Relaxed structures: ZrRuP

In ZrRuP, one P atom in 9 (next to 3 Ru and 6 Zr) was replaced by As or Sb. All runs used one cell of 27 atoms, in which the atoms and the lattice relaxed.

As substituting for P (next to 3 Ru and 6 Zr) in ZrRuP (P31m), 1 in 9, relaxed in r2SCAN (VASP):
{"group": "R3", "cell": {"a": 11.209, "c": 11.433}, "sites": [["As", "3a", 0, 0, 0.1663], ["P", "3a", 0, 0, 0.5005], ["P", "3a", 0, 0, 0.8336], ["P", "9b", 0.0007, 0.335, 0.9998], ["P", "9b", 0.0009, 0.6652, 0.8335], ["Ru", "9b", 0.1593, 0.4085, 0.8308], ["Ru", "9b", 0.162, 0.4154, 0.168], ["Ru", "9b", 0.1662, 0.415, 0.5008], ["Zr", "9b", 0.0555, 0.8608, 0.6673], ["Zr", "9b", 0.0569, 0.8597, 0.336], ["Zr", "9b", 0.0576, 0.8592, 0.9971]]}

As substituting for P (next to 3 Ru and 6 Zr) in ZrRuP (P31m), 1 in 9, relaxed in PBEsol (VASP):
{"group": "R3", "cell": {"a": 11.146, "c": 11.334}, "sites": [["As", "3a", 0, 0, 0.8329], ["P", "3a", 0, 0, 0.1673], ["P", "3a", 0, 0, 0.5002], ["P", "9b", 0.0009, 0.3351, 0.6665], ["P", "9b", 0.001, 0.6653, 0.5002], ["Ru", "9b", 0.1592, 0.4089, 0.4979], ["Ru", "9b", 0.1618, 0.4151, 0.8345], ["Ru", "9b", 0.1652, 0.4147, 0.1672], ["Zr", "9b", 0.0561, 0.8611, 0.3339], ["Zr", "9b", 0.0568, 0.8598, 0.0026], ["Zr", "9b", 0.0579, 0.8596, 0.6639]]}

Sb substituting for P (next to 3 Ru and 6 Zr) in ZrRuP (P31m), 1 in 9, relaxed in r2SCAN (VASP):
{"group": "R3", "cell": {"a": 11.31, "c": 11.449}, "sites": [["P", "3a", 0, 0, 0.5013], ["P", "3a", 0, 0, 0.8339], ["P", "9b", 0.0022, 0.662, 0.8338], ["P", "9b", 0.0024, 0.3408, 0.9991], ["Ru", "9b", 0.155, 0.4006, 0.8235], ["Ru", "9b", 0.1597, 0.416, 0.169], ["Ru", "9b", 0.1704, 0.4156, 0.5069], ["Sb", "3a", 0, 0, 0.1651], ["Zr", "9b", 0.0541, 0.8604, 0.6685], ["Zr", "9b", 0.0595, 0.8575, 0.3414], ["Zr", "9b", 0.0621, 0.8562, 0.9911]]}

Sb substituting for P (next to 3 Ru and 6 Zr) in ZrRuP (P31m), 1 in 9, relaxed in PBEsol (VASP):
{"group": "R3", "cell": {"a": 11.233, "c": 11.364}, "sites": [["P", "3a", 0, 0, 0.1677], ["P", "3a", 0, 0, 0.5005], ["P", "9b", 0.0017, 0.3394, 0.666], ["P", "9b", 0.0024, 0.6626, 0.5003], ["Ru", "9b", 0.155, 0.4014, 0.4924], ["Ru", "9b", 0.1599, 0.4155, 0.8353], ["Ru", "9b", 0.169, 0.4152, 0.172], ["Sb", "3a", 0, 0, 0.832], ["Zr", "9b", 0.0546, 0.8608, 0.3346], ["Zr", "9b", 0.0591, 0.8573, 0.0078], ["Zr", "9b", 0.0615, 0.8564, 0.6583]]}
